SnCdSSe (Pmm2)

This crystal was modelled from MgZnSSe (Pmm2; itself made from ZnS by substitution) by replacing Zn by Cd, then replacing Mg by Sn.

VASP relaxed the cell in PBE, with PBE PAW potentials (S, Se, Cd, Sn_d), a 450 eV cutoff, Gaussian smearing of 0.02 eV. That geometry also served for the hybrid HSE06 (VASP). A copy was also relaxed with the machine-learned potential PET-OMat-S.

Computing times, on virtual CPUs of a shared server
Method | k-points | One run
PBE (VASP) | 6×6×5 | 73 s on 1 CPU
mBJ (VASP) | 6×6×5 | 1.9 min on 1 CPU
HSE06 (VASP) | 4×4×3 | 2.9 min on 6 CPUs
PET-OMat-S | n/a | under 1 s on 1 CPU
One run is the wall time to compute the 4-atom cell from scratch, at fixed geometry with those k-points, plus any analysis of its bands, orbitals and charges, which differs between methods.

A machine-learned potential finds that this structure, once disturbed, distorts and gains at least 86 meV per atom. The HSE06 k-mesh misses a band edge, which was reached by a step of 0.17 eV along the PBE bands. The formation energy's elemental references include the S8 molecule.

Property | Method and value
Band gap (eV) | PBE gives 0.43, HSE06 gives 0.93
Formation energy (eV/atom) | PBE gives −0.369, PET-OMat-S gives −0.383
Volume per atom (Å³) | PBE gives 32.12, PET-OMat-S gives 32.15
Harmonic-mean hole mass (m_e) | PBE gives 0.71
Highest TO phonon at Γ (cm⁻¹) | PBE gives 211, PET-OMat-S gives 208

In PBE the gap is indirect; the valence edge is mainly S p, Se p and Sn s. LDA in the program GPAW disagrees on the band gap, giving 0.02 eV.

At 0 K, PBE finds it unstable against strain.

{"space_group": "Pmm2 (No. 25)", "abc_angstrom": [4.344, 4.598, 6.434], "angles": [90, 90, 90], "sites": [["Sn", "1d", 0.5, 0.5, 0.4815], ["S", "1c", 0.5, 0, 0.2274], ["Cd", "1a", 0, 0, 0.0093], ["Se", "1b", 0, 0.5, 0.7819]]}

Cd has 2 S at 2.59 and 2 Se at 2.73 Å; Sn has 2 S at 2.82 and 2 Se at 2.91 Å.